Crystal record: SnSi5 (Fmm2)

The starting structure is that of Si (I4/mmm), with 1/6 of the Si replaced by Sn in one ordered arrangement.

How was it computed?
VASP relaxed the cell in r2SCAN, with PBE PAW potentials (Si, Sn_d), a 500 eV cutoff, Gaussian smearing of 0.1 eV. That geometry also served for G0W0@r2SCAN (VASP). A copy was also relaxed with PBEsol (VASP) and the machine-learned potential MACE-MPA-0.

Computing times, on virtual CPUs of a shared Intel Xeon server
Method | k-points | One run
r2SCAN (VASP) | 8×8×8 | 3.8 min on 8 CPUs
PBEsol (VASP) | 8×8×8 | 3 min on 4 CPUs
TASK (VASP) | 8×8×8 | 3 min on 8 CPUs
HSE06 (VASP) | 5×5×5 | 68 min on 16 CPUs
G0W0@r2SCAN (VASP) | 4×4×4 | 37 min on 16 CPUs
MACE-MPA-0 | n/a | under 1 s on 1 CPU
One run is the wall time to compute the 12-atom cell from scratch, at fixed geometry with those k-points, plus any analysis of its bands, orbitals and charges, which differs between methods.

The G0W0@r2SCAN gap is rough, as its basis and k-mesh aren't fully converged.

Where are the atoms?
The crystal is orthorhombic (Fmm2). Its primitive cell in extended XYZ format, in Å:
12
Lattice="3.9605 0 0 -1.9802 -4.7806 0 -1.9802 0 -14.8805" pbc="T T T"
Si 1.98 0 -13.389
Si 1.98 -3.054 -0.146
Si 0 -1.727 -0.146
Si 0 0 -8.253
Si -1.98 -3.031 -9.845
Si 0 -1.75 -9.845
Si 1.98 0 -3.104
Si 0 0 -1.797
Si 0 -3.032 -4.711
Si 1.98 -1.749 -4.711
Sn 0 0 -11.795
Sn 1.98 0 -6.661

What is known of its stability?
At 0 K, MACE-MPA-0 finds no imaginary vibration in a supercell of 48 atoms. In r2SCAN it is unstable against its elements.

What does the calculation predict?
Method | Band gap (eV) | Formation energy (eV/atom) | Volume per atom (Å³) | Bulk modulus (GPa)
r2SCAN | 0.27 | 0.186 | 23.48 | n/a
G0W0@r2SCAN | 0.53 | n/a | n/a | n/a
PBEsol | 0.00 | 0.170 | 23.38 | n/a
MACE-MPA-0 | n/a | 0.170 | 23.92 | 65

The r2SCAN gap is so narrow that the bands may be crossed or inverted.